Relaxed structures: Ni3Cu5

In Ni3Cu5, every Ni atom was replaced by Co, Ir or Pt. Each began in the structure of Ni3Cu5, and the atoms and the lattice relaxed within its symmetry.

Ni3Cu5 (P4mm), relaxed in PBEsol (GPAW):
{"group": "P4mm", "cell": {"a": 3.522, "c": 7.073}, "sites": [["Cu", "1a", 0, 0, 0.754], ["Cu", "1b", 0.5, 0.5, 0.2467], ["Cu", "1b", 0.5, 0.5, 0.755], ["Cu", "2c", 0, 0.5, 0.4976], ["Ni", "1a", 0, 0, 0.2435], ["Ni", "2c", 0, 0.5, 0.0028]]}

Co3Cu5 (P4mm), spin-polarized, relaxed in r2SCAN (VASP):
{"group": "P4mm", "cell": {"a": 3.543, "c": 7.223}, "sites": [["Co", "1a", 0, 0, 0.2396], ["Co", "2c", 0, 0.5, 0.0049], ["Cu", "1a", 0, 0, 0.7506], ["Cu", "1b", 0.5, 0.5, 0.254], ["Cu", "1b", 0.5, 0.5, 0.749], ["Cu", "2c", 0, 0.5, 0.4986]]}

Ir3Cu5 (P4mm), relaxed in r2SCAN (VASP):
{"group": "P4mm", "cell": {"a": 3.774, "c": 7.144}, "sites": [["Cu", "1a", 0, 0, 0.7356], ["Cu", "1b", 0.5, 0.5, 0.2655], ["Cu", "1b", 0.5, 0.5, 0.7406], ["Cu", "2c", 0, 0.5, 0.5068], ["Ir", "1a", 0, 0, 0.2542], ["Ir", "2c", 0, 0.5, 0.9953]]}

Pt3Cu5 (P4mm), relaxed in r2SCAN (VASP):
{"group": "P4mm", "cell": {"a": 3.827, "c": 7.127}, "sites": [["Cu", "1a", 0, 0, 0.7332], ["Cu", "1b", 0.5, 0.5, 0.2626], ["Cu", "1b", 0.5, 0.5, 0.736], ["Cu", "2c", 0, 0.5, 0.5101], ["Pt", "1a", 0, 0, 0.2714], ["Pt", "2c", 0, 0.5, 0.9883]]}

Pt3Cu5 (P4mm), held on the lattice of Ni3Cu5, relaxed in PBEsol (GPAW):
{"group": "P4mm", "cell": {"a": 3.522, "c": 7.073}, "sites": [["Cu", "1a", 0, 0, 0.7318], ["Cu", "1b", 0.5, 0.5, 0.2669], ["Cu", "1b", 0.5, 0.5, 0.7333], ["Cu", "2c", 0, 0.5, 0.5107], ["Pt", "1a", 0, 0, 0.2689], ["Pt", "2c", 0, 0.5, 0.9888]]}

Pt3Cu5 (P4mm), held on the lattice of Ni3Cu5, relaxed in r2SCAN (VASP):
{"group": "P4mm", "cell": {"a": 3.527, "c": 7.095}, "sites": [["Cu", "1a", 0, 0, 0.7309], ["Cu", "1b", 0.5, 0.5, 0.2677], ["Cu", "1b", 0.5, 0.5, 0.7324], ["Cu", "2c", 0, 0.5, 0.5114], ["Pt", "1a", 0, 0, 0.2702], ["Pt", "2c", 0, 0.5, 0.988]]}
